Relaxed structures: BaNi2P2

Biaxial strain was applied to BaNi2P2 in the (001) plane. Positive strain is tensile. The atoms and the rest of the lattice relaxed, so that the only stress is the imposed one.

BaNi2P2 (I4/mmm), relaxed in vdW-DF3-opt1 (Quantum ESPRESSO):
{"group": "I4/mmm", "cell": {"a": 3.894, "c": 11.842}, "sites": [["Ba", "2a", 0, 0, 0], ["Ni", "4d", 0, 0.5, 0.25], ["P", "4e", 0, 0, 0.3426]]}

BaNi2P2 (I4/mmm), relaxed in HSE12 (our DFT code) (doubtful: it relaxed to a cell whose proportions differ from the given one's by over 8%):
{"group": "I4/mmm", "cell": {"a": 4.026, "c": 11.41}, "sites": [["Ba", "2a", 0, 0, 0], ["Ni", "4d", 0, 0.5, 0.25], ["P", "4e", 0, 0, 0.331]]}

BaNi2P2 (I4/mmm), relaxed in HSE06 (our DFT code):
{"group": "I4/mmm", "cell": {"a": 4.023, "c": 11.446}, "sites": [["Ba", "2a", 0, 0, 0], ["Ni", "4d", 0, 0.5, 0.25], ["P", "4e", 0, 0, 0.332]]}

BaNi2P2 (I4/mmm), relaxed in vdW-DF (SIESTA):
{"group": "I4/mmm", "cell": {"a": 4.023, "c": 11.976}, "sites": [["Ba", "2a", 0, 0, 0], ["Ni", "4d", 0, 0.5, 0.25], ["P", "4e", 0, 0, 0.3423]]}

BaNi2P2 (I4/mmm), +1.2% biaxial strain in the (001) plane, relaxed in PBEsol (our DFT code):
{"group": "I4/mmm", "cell": {"a": 3.905, "c": 11.685}, "sites": [["Ba", "2a", 0, 0, 0], ["Ni", "4d", 0, 0.5, 0.25], ["P", "4e", 0, 0, 0.3418]]}

BaNi2P2 (I4/mmm), +1.2% biaxial strain in the (001) plane, relaxed in vdW-DF3-opt1 (Quantum ESPRESSO):
{"group": "I4/mmm", "cell": {"a": 3.941, "c": 11.673}, "sites": [["Ba", "2a", 0, 0, 0], ["Ni", "4d", 0, 0.5, 0.25], ["P", "4e", 0, 0, 0.3414]]}

BaNi2P2 (I4/mmm), +1.2% biaxial strain in the (001) plane, relaxed in r2SCAN (our DFT code):
{"group": "I4/mmm", "cell": {"a": 3.957, "c": 11.856}, "sites": [["Ba", "2a", 0, 0, 0], ["Ni", "4d", 0, 0.5, 0.25], ["P", "4e", 0, 0, 0.3384]]}

BaNi2P2 (I4/mmm), +1.2% biaxial strain in the (001) plane, relaxed in HSE12 (our DFT code):
{"group": "I4/mmm", "cell": {"a": 4.073, "c": 11.315}, "sites": [["Ba", "2a", 0, 0, 0], ["Ni", "4d", 0, 0.5, 0.25], ["P", "4e", 0, 0, 0.3296]]}

BaNi2P2 (I4/mmm), +1.2% biaxial strain in the (001) plane, relaxed in HSE06 (our DFT code):
{"group": "I4/mmm", "cell": {"a": 4.075, "c": 11.33}, "sites": [["Ba", "2a", 0, 0, 0], ["Ni", "4d", 0, 0.5, 0.25], ["P", "4e", 0, 0, 0.3309]]}

BaNi2P2 (I4/mmm), +2.4% biaxial strain in the (001) plane, relaxed in PBEsol (our DFT code):
{"group": "I4/mmm", "cell": {"a": 3.952, "c": 11.528}, "sites": [["Ba", "2a", 0, 0, 0], ["Ni", "4d", 0, 0.5, 0.25], ["P", "4e", 0, 0, 0.3407]]}

BaNi2P2 (I4/mmm), +2.4% biaxial strain in the (001) plane, relaxed in vdW-DF3-opt1 (Quantum ESPRESSO):
{"group": "I4/mmm", "cell": {"a": 3.987, "c": 11.514}, "sites": [["Ba", "2a", 0, 0, 0], ["Ni", "4d", 0, 0.5, 0.25], ["P", "4e", 0, 0, 0.3402]]}

BaNi2P2 (I4/mmm), +2.4% biaxial strain in the (001) plane, relaxed in r2SCAN (our DFT code):
{"group": "I4/mmm", "cell": {"a": 4.004, "c": 11.708}, "sites": [["Ba", "2a", 0, 0, 0], ["Ni", "4d", 0, 0.5, 0.25], ["P", "4e", 0, 0, 0.337]]}

BaNi2P2 (I4/mmm), +2.4% biaxial strain in the (001) plane, relaxed in HSE12 (our DFT code):
{"group": "I4/mmm", "cell": {"a": 4.122, "c": 11.222}, "sites": [["Ba", "2a", 0, 0, 0], ["Ni", "4d", 0, 0.5, 0.25], ["P", "4e", 0, 0, 0.328]]}

BaNi2P2 (I4/mmm), +2.4% biaxial strain in the (001) plane, relaxed in HSE06 (our DFT code):
{"group": "I4/mmm", "cell": {"a": 4.123, "c": 11.238}, "sites": [["Ba", "2a", 0, 0, 0], ["Ni", "4d", 0, 0.5, 0.25], ["P", "4e", 0, 0, 0.3296]]}

BaNi2P2 (I4/mmm), +3.6% biaxial strain in the (001) plane, relaxed in PBEsol (our DFT code):
{"group": "I4/mmm", "cell": {"a": 3.998, "c": 11.379}, "sites": [["Ba", "2a", 0, 0, 0], ["Ni", "4d", 0, 0.5, 0.25], ["P", "4e", 0, 0, 0.3394]]}

BaNi2P2 (I4/mmm), +3.6% biaxial strain in the (001) plane, relaxed in vdW-DF3-opt1 (Quantum ESPRESSO):
{"group": "I4/mmm", "cell": {"a": 4.034, "c": 11.364}, "sites": [["Ba", "2a", 0, 0, 0], ["Ni", "4d", 0, 0.5, 0.25], ["P", "4e", 0, 0, 0.3391]]}

BaNi2P2 (I4/mmm), +3.6% biaxial strain in the (001) plane, relaxed in r2SCAN (our DFT code):
{"group": "I4/mmm", "cell": {"a": 4.05, "c": 11.583}, "sites": [["Ba", "2a", 0, 0, 0], ["Ni", "4d", 0, 0.5, 0.25], ["P", "4e", 0, 0, 0.3358]]}

BaNi2P2 (I4/mmm), +3.6% biaxial strain in the (001) plane, relaxed in HSE12 (our DFT code):
{"group": "I4/mmm", "cell": {"a": 4.17, "c": 11.116}, "sites": [["Ba", "2a", 0, 0, 0], ["Ni", "4d", 0, 0.5, 0.25], ["P", "4e", 0, 0, 0.3251]]}

BaNi2P2 (I4/mmm), +3.6% biaxial strain in the (001) plane, relaxed in HSE06 (our DFT code):
{"group": "I4/mmm", "cell": {"a": 4.171, "c": 11.146}, "sites": [["Ba", "2a", 0, 0, 0], ["Ni", "4d", 0, 0.5, 0.25], ["P", "4e", 0, 0, 0.328]]}

BaNi2P2 (I4/mmm), +3.6% biaxial strain in the (001) plane, relaxed in vdW-DF (SIESTA):
{"group": "I4/mmm", "cell": {"a": 4.168, "c": 11.52}, "sites": [["Ba", "2a", 0, 0, 0], ["Ni", "4d", 0, 0.5, 0.25], ["P", "4e", 0, 0, 0.3392]]}

BaNi2P2 (I4/mmm), +3.6% biaxial strain in the (001) plane, other dimensions held, relaxed in PBEsol (our DFT code):
{"group": "I4/mmm", "cell": {"a": 3.998, "c": 11.854}, "sites": [["Ba", "2a", 0, 0, 0], ["Ni", "4d", 0, 0.5, 0.25], ["P", "4e", 0, 0, 0.3374]]}

BaNi2P2 (I4/mmm), +3.6% biaxial strain in the (001) plane, other dimensions held, relaxed in vdW-DF3-opt1 (Quantum ESPRESSO):
{"group": "I4/mmm", "cell": {"a": 4.034, "c": 11.841}, "sites": [["Ba", "2a", 0, 0, 0], ["Ni", "4d", 0, 0.5, 0.25], ["P", "4e", 0, 0, 0.3371]]}

BaNi2P2 (I4/mmm), +3.6% biaxial strain in the (001) plane, other dimensions held, relaxed in r2SCAN (our DFT code):
{"group": "I4/mmm", "cell": {"a": 4.05, "c": 12.008}, "sites": [["Ba", "2a", 0, 0, 0], ["Ni", "4d", 0, 0.5, 0.25], ["P", "4e", 0, 0, 0.3341]]}

BaNi2P2 (I4/mmm), +3.6% biaxial strain in the (001) plane, other dimensions held, relaxed in HSE12 (our DFT code) (doubtful: it relaxed to a cell whose proportions differ from the given one's by over 8%):
{"group": "I4/mmm", "cell": {"a": 4.17, "c": 11.414}, "sites": [["Ba", "2a", 0, 0, 0], ["Ni", "4d", 0, 0.5, 0.25], ["P", "4e", 0, 0, 0.3243]]}

BaNi2P2 (I4/mmm), +3.6% biaxial strain in the (001) plane, other dimensions held, relaxed in HSE06 (our DFT code) (doubtful: it relaxed to a cell whose proportions differ from the given one's by over 8%):
{"group": "I4/mmm", "cell": {"a": 4.171, "c": 11.423}, "sites": [["Ba", "2a", 0, 0, 0], ["Ni", "4d", 0, 0.5, 0.25], ["P", "4e", 0, 0, 0.3267]]}
